Crystal record: Hf2TaVSi4 (Pmm2)

This crystal was built from Hf2TiNiSi4 (Pmm2; itself made from TiSi by substitution) by replacing Ti by Ta, then replacing Ni by V.

Method
r2SCAN: meta-GGA DFT (VASP), gave the structure
PBEsol: plane-wave DFT (VASP), relaxed for itself
MACE-MPA-0: machine-learned potential, relaxed for itself

Computing times, on virtual CPUs of a shared Intel Xeon server
Method | k-points | One run
r2SCAN (VASP) | 10×5×8 | not given
r2SCAN (GPAW) | 10×5×8 | 4.5 min on 8 CPUs
PBEsol (VASP) | 10×5×8 | not given
r2SCAN-L (VASP) | 10×5×8 | not given
MACE-MPA-0 | n/a | under 1 s on 1 CPU
One run is the wall time to compute the 8-atom cell from scratch, at fixed geometry with those k-points, plus any analysis of its bands, orbitals and charges, which differs between methods.

A machine-learned potential finds that this structure, once disturbed, distorts and gains at least 264 meV per atom. The density of states is a broadened average over interpolated bands, and can be 20% or more from the value at the Fermi level itself.

Structure
The crystal is orthorhombic (Pmm2). Its primitive cell in POSCAR format:
Hf2TaVSi4
1.0
3.6321 0 0
0 7.5279 0
0 0 4.6267
Si Ta V Hf
4 1 1 2
Direct
0 0.7405 0.5936
0 0.2596 0.5936
0.5 0.2674 0.0444
0.5 0.7326 0.0444
0.5 0.5 0.5126
0 0.5 0.0205
0.5 0 0.5469
0 0 0.0499

Stability
At 0 K, MACE-MPA-0 finds it unstable against strain.

Properties
Method | Formation energy (eV/atom) | Volume per atom (Å³) | Density of states at E_F (states/eV per atom)
r2SCAN | −0.303 | 15.81 | 0.47
PBEsol | −0.392 | 15.53 | 0.51
MACE-MPA-0 | −0.320 | 15.97 | n/a

It has no band gap in r2SCAN, and the states at the Fermi level are mainly V d and Hf d.